Crystal record: WCoNi2 (Pmmm)

WCoNi2 was modelled from MnCoNi2 (Pmmm; itself made from NiFe by substitution) by replacing Mn by W.

Method
We optimised the atoms and lattice with plane-wave PBEsol in Quantum ESPRESSO, keeping the symmetry. We then ran r2SCAN+rVV10 (VASP) on the result. For comparison we relaxed it with the machine-learned potential SevenNet-0.

Computing times, on virtual CPUs of a shared server
Method | k-points | One run
PBEsol (Quantum ESPRESSO) | 10×10×8 | 6.4 min on 16 CPUs
r2SCAN+rVV10 (VASP) | 10×10×8 | not given
SevenNet-0 | n/a | under 1 s on 1 CPU
One run is the wall time to compute the 8-atom cell from scratch, at fixed geometry with those k-points, plus any analysis of its bands, orbitals and charges, which differs between methods.

The density of states is a broadened average over interpolated bands, and can be 20% or more from the value at the Fermi level itself. Bulk WCoNi2 was computed with one antiparallel order, which can lower its symmetry. At its relaxed geometry under PBEsol, the parallel order ends about 25 meV per magnetic atom lower, so the moment, gap and stability given are not the ground state's.

Structure
The crystal is orthorhombic (Pmmm). Its 8-atom cell in extended XYZ format, in Å:
8
Lattice="-2.5774 -3.6275 0 -2.5774 3.6275 0 0 0 -4.9577" pbc="T T T"
W 0 0 -2.479
W -2.577 0 -2.479
Co 0 0 0
Co -2.577 0 0
Ni -1.289 -1.814 -3.765
Ni -1.289 -1.814 -1.192
Ni -1.289 1.814 -3.765
Ni -1.289 1.814 -1.192

Properties
Method | Formation energy (eV/atom) | Volume per atom (Å³) | Bulk modulus (GPa) | Density of states within 0.4 eV of E_F (states/eV per atom)
PBEsol | 0.057 | 11.59 | n/a | 1.19
SevenNet-0 | −0.062 | 12.07 | 266 | n/a
r2SCAN+rVV10 | n/a | n/a | n/a | 0.90

It has no band gap in PBEsol, and the states at the Fermi level are mainly Co d and Ni d.

Stability
At 0 K, SevenNet-0 finds no imaginary vibration in a supercell of 64 atoms. In PBEsol it is unstable against its elements.